Relaxed structures: WMn2Sn

In WMn2Sn, every W atom was replaced by Cr, Fe or Re. Each began in the structure of WMn2Sn, and the atoms and the lattice relaxed within its symmetry.

WMn2Sn (Fm-3m), relaxed in LDA (SIESTA):
{"group": "Fm-3m", "cell": {"a": 5.986}, "sites": [["Mn", "8c", 0.25, 0.25, 0.25], ["Sn", "4b", 0, 0, 0.5], ["W", "4a", 0, 0, 0]]}

ReMn2Sn (Fm-3m), relaxed in LDA (SIESTA) (doubtful):
{"group": "Fm-3m", "cell": {"a": 5.958}, "sites": [["Mn", "8c", 0.25, 0.25, 0.25], ["Re", "4a", 0, 0, 0], ["Sn", "4b", 0, 0, 0.5]]}

CrMn2Sn (Fm-3m), held on the lattice of WMn2Sn, spin-polarized, relaxed in PBE (VASP) (doubtful):
{"group": "Fm-3m", "cell": {"a": 6.093}, "sites": [["Cr", "4a", 0, 0, 0], ["Mn", "8c", 0.25, 0.25, 0.25], ["Sn", "4b", 0, 0, 0.5]]}
